Relaxed structures: K2Pb2PSb

Films of K2Pb2PSb with (11-20) faces were cut to different thicknesses. Each has the bulk's composition, and bare surfaces. The in-plane lattice was held at the bulk's, and all atoms relaxed.

The (11-20) surface of K2Pb2PSb (P3m1), 4.4 Å film, relaxed in PBE (VASP):
12
Lattice="12.7185 0 0 0 7.6837 0 0 0 15.2178" pbc="T T F"
K 12.709 0.83 6.02
Pb 2.643 4.015 6.338
Sb 3.667 1.217 6.391
K 6.009 6.373 6.487
P 10.777 6.288 7.187
Pb 9.103 4.328 7.462
Pb 9.103 0.487 7.756
P 10.777 2.446 8.03
K 6.009 2.531 8.731
Sb 3.667 5.059 8.826
Pb 2.643 0.173 8.879
K 12.709 4.672 9.198

The (11-20) surface of K2Pb2PSb (P3m1), 6.7 Å film, relaxed in PBE (VASP):
18
Lattice="12.7185 0 0 0 7.6837 0 0 0 17.4355" pbc="T T F"
K 6.592 6.763 5.778
Sb 3.438 1.314 6.195
K 12.259 1.022 6.326
P 9.929 6.313 6.521
Pb 8.948 3.911 6.89
Pb 2.971 4.062 7.08
K 6.16 2.042 8.718
P 10.473 2.489 8.718
K 12.141 5.146 8.718
Sb 5.338 5.243 8.718
Pb 3.277 7.537 8.718
Pb 9.065 7.606 8.718
Pb 2.971 4.062 10.355
Pb 8.948 3.911 10.546
P 9.929 6.313 10.914
K 12.259 1.022 11.109
Sb 3.438 1.314 11.24
K 6.592 6.763 11.657

The (11-20) surface of K2Pb2PSb (P3m1), 8.9 Å film, relaxed in PBE (VASP):
24
Lattice="12.7185 0 0 0 7.6837 0 0 0 19.6533" pbc="T T F"
Pb 3.397 3.975 5.793
Sb 3.544 1.117 6.086
K 6.499 6.611 6.129
K 12.383 0.923 6.259
P 9.911 6.372 6.832
Pb 8.933 3.965 7.441
Sb 3.883 5.16 8.468
K 12.595 5.16 8.468
K 5.878 2.32 8.595
Pb 2.514 0.142 8.708
P 10.896 2.504 8.652
Pb 9.387 0.17 9.006
Pb 9.387 4.012 10.647
Pb 2.514 3.984 10.945
P 10.896 6.346 11.001
K 5.878 6.162 11.058
Sb 3.883 1.318 11.185
K 12.595 1.318 11.186
Pb 8.933 0.123 12.212
P 9.911 2.53 12.821
K 12.383 4.765 13.394
K 6.499 2.769 13.525
Sb 3.544 4.958 13.567
Pb 3.397 0.133 13.861
